In3AsO4 (P63)

This crystal was derived from Tl3PO4 (P63) by replacing P by As, then replacing Tl by In.

How was it computed?
We optimised the atoms and lattice with plane-wave PBEsol in our DFT code, keeping the symmetry. We then ran the hybrid DD-PBE0+SOC (our DFT code) on the result. For comparison we relaxed it with the hybrid HSE06 (our DFT code).

Computing times, on virtual CPUs of a shared Intel Xeon server
Method | k-points | One run
PBEsol (our DFT code) | 3×3×5 | 81 s on 1 CPU
r2SCAN (our DFT code) | 3×3×5 | 60 s on 1 CPU
DD-PBE0+SOC (our DFT code) | 2×2×3 | 6.3 min on 4 CPUs
HSE06 (our DFT code) | 2×2×3 | 3.2 min on 1 CPU
One run is the wall time to compute the 16-atom cell from scratch, at fixed geometry with those k-points, plus any analysis of its bands, orbitals and charges, which differs between methods. One run of DD-PBE0+SOC (our DFT code) leaves out the run for its permittivity. Semilocal runs correct the energies, forces and stresses of HSE06 (our DFT code) for a coarse k-mesh, and a single run's time leaves them out.

DD-PBE0 is a dielectric-dependent global hybrid on PBE, whose share of exact exchange is 1/ε∞. By the cell's electronic permittivity in r2SCAN, 1/ε∞ is 14.1%. The HSE06 k-mesh is coarse, which can put its gap about 0.05 eV off.

Where are the atoms?
The crystal is hexagonal (P63). Its primitive cell in fractional coordinates:
a, b, c = 8.364, 8.364, 4.981 Å; α, β, γ = 90°, 90°, 120°
O 0.3333 0.6667 0.1506
O 0.6667 0.3333 0.6506
O 0.1133 0.5357 0.6114
O 0.5776 0.1133 0.1114
O 0.4643 0.5776 0.6114
O 0.8867 0.4643 0.1114
O 0.4224 0.8867 0.6114
O 0.5357 0.4224 0.1114
As 0.3333 0.6667 0.496
As 0.6667 0.3333 0.996
In 0.0888 0.3493 0.989
In 0.7395 0.0888 0.489
In 0.6507 0.7395 0.989
In 0.9112 0.6507 0.489
In 0.2605 0.9112 0.989
In 0.3493 0.2605 0.489

What is known of its stability?
At 0 K, PBEsol finds no imaginary vibration at the zone centre.

What does the calculation predict?
Property | Method and value
Band gap (eV) | PBEsol gives 0.82, HSE06 gives 1.84, DD-PBE0+SOC gives 1.44
Formation energy (eV/atom) | PBEsol gives −1.034, HSE06 gives −1.037
Volume per atom (Å³) | PBEsol gives 18.86, HSE06 gives 20.94
Bulk modulus (GPa) | PBEsol gives 15, HSE06 gives 12

In PBEsol the gap is indirect; the valence edge is mainly In s. In VASP, PBEsol gives a band gap of 0.73 eV.